Relaxed structures: Pb7SSe5Te

In Pb7SSe5Te, every Pb atom was replaced by Cd or Sn. Each began in the structure of Pb7SSe5Te, and the atoms and the lattice relaxed within its symmetry.

Cd7SSe5Te (R3m), unstable to distortion according to a learned potential, relaxed in PBEsol (VASP):
{"group": "R3m", "cell": {"a": 3.985, "c": 69.132}, "sites": [["Cd", "3a", 0, 0, 0.1465], ["Cd", "3a", 0, 0, 0.2834], ["Cd", "3a", 0, 0, 0.4328], ["Cd", "3a", 0, 0, 0.5699], ["Cd", "3a", 0, 0, 0.7106], ["Cd", "3a", 0, 0, 0.8599], ["Cd", "3a", 0, 0, 0.9969], ["S", "3a", 0, 0, 0.2147], ["Se", "3a", 0, 0, 0.3546], ["Se", "3a", 0, 0, 0.5027], ["Se", "3a", 0, 0, 0.6407], ["Se", "3a", 0, 0, 0.7888], ["Se", "3a", 0, 0, 0.9268], ["Te", "3a", 0, 0, 0.0717]]}

Sn7SSe5Te (R3m), relaxed in r2SCAN (VASP):
{"group": "R3m", "cell": {"a": 4.272, "c": 72.974}, "sites": [["S", "3a", 0, 0, 0.7852], ["Se", "3a", 0, 0, 0.073], ["Se", "3a", 0, 0, 0.2113], ["Se", "3a", 0, 0, 0.3589], ["Se", "3a", 0, 0, 0.4974], ["Se", "3a", 0, 0, 0.645], ["Sn", "3a", 0, 0, 0.0023], ["Sn", "3a", 0, 0, 0.1406], ["Sn", "3a", 0, 0, 0.2884], ["Sn", "3a", 0, 0, 0.4303], ["Sn", "3a", 0, 0, 0.5684], ["Sn", "3a", 0, 0, 0.7163], ["Sn", "3a", 0, 0, 0.8546], ["Te", "3a", 0, 0, 0.9282]]}

Sn7SSe5Te (R3m), relaxed in PBEsol (VASP):
{"group": "R3m", "cell": {"a": 4.222, "c": 72.104}, "sites": [["S", "3a", 0, 0, 0.7853], ["Se", "3a", 0, 0, 0.0732], ["Se", "3a", 0, 0, 0.2113], ["Se", "3a", 0, 0, 0.3591], ["Se", "3a", 0, 0, 0.4974], ["Se", "3a", 0, 0, 0.6453], ["Sn", "3a", 0, 0, 0.0023], ["Sn", "3a", 0, 0, 0.1403], ["Sn", "3a", 0, 0, 0.2884], ["Sn", "3a", 0, 0, 0.4303], ["Sn", "3a", 0, 0, 0.5682], ["Sn", "3a", 0, 0, 0.7162], ["Sn", "3a", 0, 0, 0.8544], ["Te", "3a", 0, 0, 0.9283]]}

Sn7SSe5Te (R3m), held on the lattice of Pb7SSe5Te, relaxed in r2SCAN (VASP):
{"group": "R3m", "cell": {"a": 4.385, "c": 75.11}, "sites": [["S", "3a", 0, 0, 0.2118], ["Se", "3a", 0, 0, 0.3527], ["Se", "3a", 0, 0, 0.4999], ["Se", "3a", 0, 0, 0.6388], ["Se", "3a", 0, 0, 0.786], ["Se", "3a", 0, 0, 0.9247], ["Sn", "3a", 0, 0, 0.0003], ["Sn", "3a", 0, 0, 0.1475], ["Sn", "3a", 0, 0, 0.2863], ["Sn", "3a", 0, 0, 0.4338], ["Sn", "3a", 0, 0, 0.5722], ["Sn", "3a", 0, 0, 0.7142], ["Sn", "3a", 0, 0, 0.8616], ["Te", "3a", 0, 0, 0.0701]]}

Sn7SSe5Te (R3m), held on the lattice of Pb7SSe5Te, relaxed in PBEsol (VASP):
{"group": "R3m", "cell": {"a": 4.329, "c": 74.191}, "sites": [["S", "3a", 0, 0, 0.7872], ["Se", "3a", 0, 0, 0.0746], ["Se", "3a", 0, 0, 0.2131], ["Se", "3a", 0, 0, 0.3605], ["Se", "3a", 0, 0, 0.4992], ["Se", "3a", 0, 0, 0.6466], ["Sn", "3a", 0, 0, 0.0005], ["Sn", "3a", 0, 0, 0.139], ["Sn", "3a", 0, 0, 0.2867], ["Sn", "3a", 0, 0, 0.4287], ["Sn", "3a", 0, 0, 0.5669], ["Sn", "3a", 0, 0, 0.7145], ["Sn", "3a", 0, 0, 0.8531], ["Te", "3a", 0, 0, 0.9294]]}
